Relaxed structures: Cu2ZnGeTe4

In Cu2ZnGeTe4, every Ge atom was replaced by Si, Ti or Pb. Each began in the structure of Cu2ZnGeTe4, and the atoms and the lattice relaxed within its symmetry.

Cu2ZnSiTe4 (Aem2), relaxed in r2SCAN (VASP):
{"group": "Aem2", "cell": {"a": 8.438, "b": 8.559, "c": 11.881}, "sites": [["Cu", "4b", 0.5, 0, 0.4897], ["Cu", "4c", 0.246, 0.25, 0.7491], ["Si", "4a", 0, 0, 0.01], ["Te", "4c", 0.0024, 0.25, 0.8795], ["Te", "4c", 0.4899, 0.25, 0.8732], ["Te", "8d", 0.254, 0.0065, 0.6244], ["Zn", "4c", 0.2626, 0.25, 0.2497]]}

Cu2ZnSiTe4 (Aem2), relaxed in PBEsol (GPAW):
{"group": "Aem2", "cell": {"a": 8.364, "b": 8.499, "c": 11.754}, "sites": [["Cu", "4b", 0.5, 0, 0.4902], ["Cu", "4c", 0.244, 0.25, 0.7494], ["Si", "4a", 0, 0, 0.0096], ["Te", "4c", 0.0008, 0.25, 0.8781], ["Te", "4c", 0.4885, 0.25, 0.8738], ["Te", "8d", 0.2568, 0.0072, 0.625], ["Zn", "4c", 0.2632, 0.25, 0.2489]]}

Cu2ZnTiTe4 (Aem2), spin-polarized, relaxed in PBEsol (GPAW):
{"group": "Aem2", "cell": {"a": 8.435, "b": 8.367, "c": 12.091}, "sites": [["Cu", "4b", 0.5, 0, 0.4932], ["Cu", "4c", 0.2513, 0.25, 0.7478], ["Te", "4c", 0.0002, 0.25, 0.3702], ["Te", "4c", 0.4842, 0.25, 0.8779], ["Te", "8d", 0.2598, 0.0036, 0.6245], ["Ti", "4a", 0, 0, 0.0088], ["Zn", "4c", 0.2729, 0.25, 0.2531]]}

Cu2ZnPbTe4 (Aem2), relaxed in PBEsol (GPAW):
{"group": "Aem2", "cell": {"a": 8.743, "b": 8.554, "c": 12.271}, "sites": [["Cu", "4b", 0.5, 0, 0.4909], ["Cu", "4c", 0.2627, 0.25, 0.7506], ["Pb", "4a", 0, 0, 0.012], ["Te", "4c", 0.0008, 0.25, 0.8447], ["Te", "4c", 0.4883, 0.25, 0.881], ["Te", "8d", 0.292, 0.0068, 0.6344], ["Zn", "4c", 0.2773, 0.25, 0.252]]}

Cu2ZnPbTe4 (Aem2), held on the lattice of Cu2ZnGeTe4, relaxed in r2SCAN (VASP):
{"group": "Aem2", "cell": {"a": 8.533, "b": 8.616, "c": 11.94}, "sites": [["Cu", "4b", 0.5, 0, 0.4875], ["Cu", "4c", 0.2599, 0.25, 0.7491], ["Pb", "4a", 0, 0, 0.0125], ["Te", "4c", 0.0023, 0.25, 0.3458], ["Te", "4c", 0.4865, 0.25, 0.8835], ["Te", "8d", 0.2925, 0.0069, 0.6357], ["Zn", "4c", 0.2801, 0.25, 0.2503]]}

Cu2ZnPbTe4 (Aem2), held on the lattice of Cu2ZnGeTe4, relaxed in PBEsol (GPAW):
{"group": "Aem2", "cell": {"a": 8.485, "b": 8.506, "c": 11.852}, "sites": [["Cu", "4b", 0.5, 0, 0.4865], ["Cu", "4c", 0.2559, 0.25, 0.7492], ["Pb", "4a", 0, 0, 0.0143], ["Te", "4c", 0.0044, 0.25, 0.3461], ["Te", "4c", 0.4837, 0.25, 0.8822], ["Te", "8d", 0.2943, 0.0071, 0.6356], ["Zn", "4c", 0.2806, 0.25, 0.2507]]}
